Crystal record: AlGaS2I2 (Pc)

This crystal was derived from GaSI (Pmn21) by replacing 50% of the Ga by Al in an ordered pattern.

Structure relaxed by r2SCAN+D3(BJ) in our DFT code. Relaxed separately: the hybrid HSE06+D3(BJ) (our DFT code) and rVV10 (our DFT code).

Computing times, on virtual CPUs of a shared AMD EPYC server
Method | k-points | One run
r2SCAN+D3(BJ) (our DFT code) | 5×5×3 | 84 s on 1 CPU
r2SCAN+D3(BJ) (VASP) | 5×5×3 | not given
rVV10 (our DFT code) | 5×5×3 | 73 s on 1 CPU
LAK (VASP) | 5×5×3 | not given
DD-PBE0 (VASP) | 3×3×2 | not given
HSE06+D3(BJ) (our DFT code) | 3×3×2 | 56 s on 2 CPUs
One run is the wall time to compute the 12-atom cell from scratch, at fixed geometry with those k-points, plus any analysis of its bands, orbitals and charges, which differs between methods. One run of DD-PBE0 (VASP) leaves out the run for its permittivity. Semilocal runs correct the energies, forces and stresses of HSE06+D3(BJ) (our DFT code) for a coarse k-mesh, and a single run's time leaves them out.

Spin-orbit coupling is left out of the properties listed below, though the crystal holds I. The formation energy's elemental references include the I2 molecule and the S8 molecule. HSE06+D3(BJ) (our DFT code): In tests on layered crystals, this functional made a layer's own lattice about 1% too small, and put the layers about 3% too close. The HSE06+D3(BJ) k-mesh is coarse, which can put its gap about 0.05 eV off.

Property | r2SCAN+D3(BJ) | HSE06+D3(BJ) | rVV10
Band gap (eV) | 1.62 | 2.09 | 0.90
Formation energy (eV/atom) | −1.015 | −1.050 | −0.969
Volume per atom (Å³) | 29.59 | 28.05 | 29.63
Bulk modulus (GPa) | 18 | 22 | 21
Harmonic-mean electron mass (m_e) | 0.508 | 0.465 | 0.313
Harmonic-mean hole mass (m_e) | 0.79 | 0.72 | 0.78

In r2SCAN+D3(BJ) the gap is nearly direct in this ordered cell; the valence edge is mainly I p. BEEF-vdW in the program VASP disagrees on the volume per atom, giving 32.80 Å³. The hybrid DD-PBE0 in the program VASP disagrees on the band gap, giving 2.73 eV.

At 0 K, rVV10 finds no imaginary vibration at the zone centre.

The crystal is monoclinic, Pc (No. 7), with a = 6.403 Å, b = 9.046 Å, c = 6.405 Å, β = 106.8°. Its sites are S 2a (0.616, 0.099, 0.882), 2a (0.119, 0.102, 0.384); Ga 2a (0.998, 0.114, 0.002); Al 2a (0.496, 0.112, 0.505); I 2a (0.610, 0.351, 0.390), 2a (0.112, 0.645, 0.387). Al has 1 I at 2.47 and 3 S at 2.28 to 2.31 Å; Ga has 1 I at 2.48 and 3 S at 2.30 to 2.35 Å.